Relaxed structures: In2Ga3P3As2

In In2Ga3P3As2, every P atom was replaced by N or Sb. Each began in the structure of In2Ga3P3As2, and the atoms and the lattice relaxed within its symmetry.

In2Ga3P3As2 (R3m), relaxed in AM05 (VASP):
{"group": "R3m", "cell": {"a": 4.032, "c": 49.642}, "sites": [["As", "3a", 0, 0, 0.3498], ["As", "3a", 0, 0, 0.9511], ["Ga", "3a", 0, 0, 0.0002], ["Ga", "3a", 0, 0, 0.1975], ["Ga", "3a", 0, 0, 0.8021], ["In", "3a", 0, 0, 0.4028], ["In", "3a", 0, 0, 0.5966], ["P", "3a", 0, 0, 0.1499], ["P", "3a", 0, 0, 0.5454], ["P", "3a", 0, 0, 0.7547]]}

In2Ga3P3As2 (R3m), relaxed in r2SCAN+D3(BJ)-ATM+SOC (our DFT code):
{"group": "R3m", "cell": {"a": 4.023, "c": 49.575}, "sites": [["As", "3a", 0, 0, 0.3497], ["As", "3a", 0, 0, 0.9512], ["Ga", "3a", 0, 0, 0.0001], ["Ga", "3a", 0, 0, 0.1975], ["Ga", "3a", 0, 0, 0.8021], ["In", "3a", 0, 0, 0.4026], ["In", "3a", 0, 0, 0.5966], ["P", "3a", 0, 0, 0.1499], ["P", "3a", 0, 0, 0.5454], ["P", "3a", 0, 0, 0.7548]]}

In2Ga3P3As2 (R3m), relaxed in HSE06 (our DFT code):
{"group": "R3m", "cell": {"a": 4.044, "c": 49.804}, "sites": [["As", "3a", 0, 0, 0.3497], ["As", "3a", 0, 0, 0.951], ["Ga", "3a", 0, 0, 0.0001], ["Ga", "3a", 0, 0, 0.1976], ["Ga", "3a", 0, 0, 0.802], ["In", "3a", 0, 0, 0.4027], ["In", "3a", 0, 0, 0.5967], ["P", "3a", 0, 0, 0.1499], ["P", "3a", 0, 0, 0.5455], ["P", "3a", 0, 0, 0.7546]]}

In2Ga3P3As2 (R3m), relaxed in rev-vdW-DF2 (CP2K):
{"group": "R3m", "cell": {"a": 4.087, "c": 50.332}, "sites": [["As", "3a", 0, 0, 0.35], ["As", "3a", 0, 0, 0.9512], ["Ga", "3a", 0, 0, 0.0006], ["Ga", "3a", 0, 0, 0.1971], ["Ga", "3a", 0, 0, 0.802], ["In", "3a", 0, 0, 0.403], ["In", "3a", 0, 0, 0.5964], ["P", "3a", 0, 0, 0.1497], ["P", "3a", 0, 0, 0.5452], ["P", "3a", 0, 0, 0.7548]]}

In2Ga3N3As2 (R3m), relaxed in r2SCAN (our DFT code):
{"group": "R3m", "cell": {"a": 3.62, "c": 45.715}, "sites": [["As", "3a", 0, 0, 0.3566], ["As", "3a", 0, 0, 0.9482], ["Ga", "3a", 0, 0, 0.0008], ["Ga", "3a", 0, 0, 0.1919], ["Ga", "3a", 0, 0, 0.8048], ["In", "3a", 0, 0, 0.4146], ["In", "3a", 0, 0, 0.5839], ["N", "3a", 0, 0, 0.1497], ["N", "3a", 0, 0, 0.5371], ["N", "3a", 0, 0, 0.7625]]}

In2Ga3N3As2 (R3m), relaxed in PBEsol (our DFT code):
{"group": "R3m", "cell": {"a": 3.604, "c": 45.753}, "sites": [["As", "3a", 0, 0, 0.3568], ["As", "3a", 0, 0, 0.9482], ["Ga", "3a", 0, 0, 0.0007], ["Ga", "3a", 0, 0, 0.192], ["Ga", "3a", 0, 0, 0.8049], ["In", "3a", 0, 0, 0.4146], ["In", "3a", 0, 0, 0.5836], ["N", "3a", 0, 0, 0.1497], ["N", "3a", 0, 0, 0.537], ["N", "3a", 0, 0, 0.7625]]}

In2Ga3N3As2 (R3m), relaxed in r2SCAN+D3(BJ)-ATM+SOC (our DFT code):
{"group": "R3m", "cell": {"a": 3.606, "c": 45.605}, "sites": [["As", "3a", 0, 0, 0.3566], ["As", "3a", 0, 0, 0.9482], ["Ga", "3a", 0, 0, 0.0008], ["Ga", "3a", 0, 0, 0.192], ["Ga", "3a", 0, 0, 0.8048], ["In", "3a", 0, 0, 0.4145], ["In", "3a", 0, 0, 0.5838], ["N", "3a", 0, 0, 0.1496], ["N", "3a", 0, 0, 0.5371], ["N", "3a", 0, 0, 0.7625]]}

In2Ga3N3As2 (R3m), relaxed in HSE06 (our DFT code):
{"group": "R3m", "cell": {"a": 3.613, "c": 45.803}, "sites": [["As", "3a", 0, 0, 0.052], ["As", "3a", 0, 0, 0.6432], ["Ga", "3a", 0, 0, 0.1953], ["Ga", "3a", 0, 0, 0.8081], ["Ga", "3a", 0, 0, 0.9992], ["In", "3a", 0, 0, 0.4163], ["In", "3a", 0, 0, 0.5853], ["N", "3a", 0, 0, 0.2375], ["N", "3a", 0, 0, 0.4628], ["N", "3a", 0, 0, 0.8503]]}

In2Ga3N3As2 (R3m), relaxed in rev-vdW-DF2 (CP2K):
{"group": "R3m", "cell": {"a": 3.665, "c": 46.379}, "sites": [["As", "3a", 0, 0, 0.3568], ["As", "3a", 0, 0, 0.948], ["Ga", "3a", 0, 0, 0.0008], ["Ga", "3a", 0, 0, 0.1919], ["Ga", "3a", 0, 0, 0.8049], ["In", "3a", 0, 0, 0.4147], ["In", "3a", 0, 0, 0.5836], ["N", "3a", 0, 0, 0.1497], ["N", "3a", 0, 0, 0.537], ["N", "3a", 0, 0, 0.7626]]}

In2Ga3Sb3As2 (R3m), relaxed in r2SCAN (our DFT code):
{"group": "R3m", "cell": {"a": 4.331, "c": 53.184}, "sites": [["As", "3a", 0, 0, 0.3461], ["As", "3a", 0, 0, 0.9535], ["Ga", "3a", 0, 0, 0.2001], ["Ga", "3a", 0, 0, 0.8002], ["Ga", "3a", 0, 0, 0.9998], ["In", "3a", 0, 0, 0.3957], ["In", "3a", 0, 0, 0.6036], ["Sb", "3a", 0, 0, 0.1502], ["Sb", "3a", 0, 0, 0.5502], ["Sb", "3a", 0, 0, 0.7506]]}

In2Ga3Sb3As2 (R3m), relaxed in PBEsol (our DFT code):
{"group": "R3m", "cell": {"a": 4.315, "c": 52.962}, "sites": [["As", "3a", 0, 0, 0.346], ["As", "3a", 0, 0, 0.9534], ["Ga", "3a", 0, 0, 0.2002], ["Ga", "3a", 0, 0, 0.8002], ["Ga", "3a", 0, 0, 0.9999], ["In", "3a", 0, 0, 0.3956], ["In", "3a", 0, 0, 0.6036], ["Sb", "3a", 0, 0, 0.1502], ["Sb", "3a", 0, 0, 0.5503], ["Sb", "3a", 0, 0, 0.7506]]}

In2Ga3Sb3As2 (R3m), relaxed in AM05 (VASP):
{"group": "R3m", "cell": {"a": 4.326, "c": 53.096}, "sites": [["As", "3a", 0, 0, 0.3461], ["As", "3a", 0, 0, 0.9534], ["Ga", "3a", 0, 0, 0.2002], ["Ga", "3a", 0, 0, 0.8002], ["Ga", "3a", 0, 0, 0.9998], ["In", "3a", 0, 0, 0.3957], ["In", "3a", 0, 0, 0.6036], ["Sb", "3a", 0, 0, 0.1502], ["Sb", "3a", 0, 0, 0.5502], ["Sb", "3a", 0, 0, 0.7505]]}

In2Ga3Sb3As2 (R3m), relaxed in r2SCAN+D3(BJ)-ATM+SOC (our DFT code):
{"group": "R3m", "cell": {"a": 4.311, "c": 52.97}, "sites": [["As", "3a", 0, 0, 0.3461], ["As", "3a", 0, 0, 0.9535], ["Ga", "3a", 0, 0, 0.2002], ["Ga", "3a", 0, 0, 0.8002], ["Ga", "3a", 0, 0, 0.9998], ["In", "3a", 0, 0, 0.3956], ["In", "3a", 0, 0, 0.6036], ["Sb", "3a", 0, 0, 0.1502], ["Sb", "3a", 0, 0, 0.5502], ["Sb", "3a", 0, 0, 0.7506]]}

In2Ga3Sb3As2 (R3m), relaxed in HSE06 (our DFT code):
{"group": "R3m", "cell": {"a": 4.334, "c": 53.178}, "sites": [["As", "3a", 0, 0, 0.0468], ["As", "3a", 0, 0, 0.6535], ["Ga", "3a", 0, 0, 0.0004], ["Ga", "3a", 0, 0, 0.1998], ["Ga", "3a", 0, 0, 0.7999], ["In", "3a", 0, 0, 0.3966], ["In", "3a", 0, 0, 0.6038], ["Sb", "3a", 0, 0, 0.2495], ["Sb", "3a", 0, 0, 0.4499], ["Sb", "3a", 0, 0, 0.8499]]}

In2Ga3Sb3As2 (R3m), relaxed in rev-vdW-DF2 (CP2K):
{"group": "R3m", "cell": {"a": 4.399, "c": 53.873}, "sites": [["As", "3a", 0, 0, 0.0467], ["As", "3a", 0, 0, 0.6541], ["Ga", "3a", 0, 0, 0.0003], ["Ga", "3a", 0, 0, 0.1996], ["Ga", "3a", 0, 0, 0.7995], ["In", "3a", 0, 0, 0.3963], ["In", "3a", 0, 0, 0.6045], ["Sb", "3a", 0, 0, 0.2496], ["Sb", "3a", 0, 0, 0.4497], ["Sb", "3a", 0, 0, 0.8497]]}
